Relaxed structures: Ge3Si6C

In Ge3Si6C, every Si atom was replaced by Sn or Pb. Each began in the structure of Ge3Si6C, and the atoms and the lattice relaxed within its symmetry.

Ge3Sn6C (R3m), relaxed in PBEsol (VASP):
{"group": "R3m", "cell": {"a": 4.224, "c": 52.757}, "sites": [["C", "3a", 0, 0, 0.8987], ["Ge", "3a", 0, 0, 0.1032], ["Ge", "3a", 0, 0, 0.1497], ["Ge", "3a", 0, 0, 0.7019], ["Sn", "3a", 0, 0, 0.2976], ["Sn", "3a", 0, 0, 0.3508], ["Sn", "3a", 0, 0, 0.501], ["Sn", "3a", 0, 0, 0.5551], ["Sn", "3a", 0, 0, 0.752], ["Sn", "3a", 0, 0, 0.9401]]}

Ge3Pb6C (R3m), unstable to distortion according to a learned potential, relaxed in PBEsol (VASP):
{"group": "R3m", "cell": {"a": 4.359, "c": 55.923}, "sites": [["C", "3a", 0, 0, 0.1023], ["Ge", "3a", 0, 0, 0.2962], ["Ge", "3a", 0, 0, 0.8524], ["Ge", "3a", 0, 0, 0.8959], ["Pb", "3a", 0, 0, 0.0623], ["Pb", "3a", 0, 0, 0.2473], ["Pb", "3a", 0, 0, 0.4456], ["Pb", "3a", 0, 0, 0.5003], ["Pb", "3a", 0, 0, 0.647], ["Pb", "3a", 0, 0, 0.7006]]}
